Monoclinic Na2YScSe4 from first principles

The starting structure is a calculated one from the Alexandria database (agm004815600).

Our DFT code relaxed the cell in r2SCAN, with our DFT code's soft PAW datasets, plane waves to 500 eV, Gaussian smearing of 0.02 eV. A copy was also relaxed with the hybrid HSE06 (our DFT code), PBEsol (our DFT code) and the machine-learned potential MACE-MPA-0.

Computing times, on virtual CPUs of a shared AMD EPYC server
Method | k-points | One run
r2SCAN (our DFT code) | 4×6×4 | 54 s on 1 CPU
PBEsol (our DFT code) | 4×6×4 | 35 s on 1 CPU
r2SCAN+D3(BJ) (our DFT code) | 4×6×4 | 25 s on 1 CPU
RS-DDH (VASP) | 2×4×2 | not given
HSE06 (our DFT code) | 3×4×3 | 66 s on 1 CPU
MACE-MPA-0 | n/a | under 1 s on 1 CPU
One run is the wall time to compute the 8-atom cell from scratch, at fixed geometry with those k-points, plus any analysis of its bands, orbitals and charges, which differs between methods. One run of RS-DDH (VASP) leaves out the run for its permittivity. Semilocal runs correct the energies, forces and stresses of HSE06 (our DFT code) for a coarse k-mesh, and a single run's time leaves them out.

The HSE06 k-mesh is coarse, which can put its gap about 0.05 eV off.

The crystal is monoclinic (P2/m). Its primitive cell in POSCAR format:
Na2YScSe4
1.0
6.9834 0 -0.0005
0 4.0324 0
-2.3268 0 6.9065
Na Sc Se Y
2 1 4 1
Direct
0 0 0
0.5 0.5 0
0.5 0 0.5
0.2537 0 0.7282
0.7463 0 0.2718
0.2696 0.5 0.2778
0.7304 0.5 0.7222
0 0.5 0.5

Na has 6 Se at 2.96 to 3.05 Å; Y has 6 Se at 2.84 to 2.85 Å; Sc has 6 Se at 2.75 to 2.76 Å.

Band gap (eV): r2SCAN gives 1.88, HSE06 gives 2.41, PBEsol gives 1.38
Formation energy (eV/atom): r2SCAN gives −1.917, HSE06 gives −1.861, PBEsol gives −1.647, MACE-MPA-0 gives −1.652
Volume per atom (Å³): r2SCAN gives 24.31, HSE06 gives 24.38, PBEsol gives 23.71, MACE-MPA-0 gives 24.90
Mean static permittivity: r2SCAN gives 14.7, PBEsol gives 16.2
Bulk modulus (GPa): HSE06 gives 43, PBEsol gives 44, MACE-MPA-0 gives 39
Harmonic-mean hole mass (m_e): r2SCAN gives 0.44, HSE06 gives 0.41, PBEsol gives 0.38
Mean electronic permittivity: r2SCAN gives 5.81, PBEsol gives 6.77

In r2SCAN the valence edge is mainly Se p; the conduction edge is mainly Sc d and Y d.

At 0 K, r2SCAN finds no imaginary vibration at the zone centre.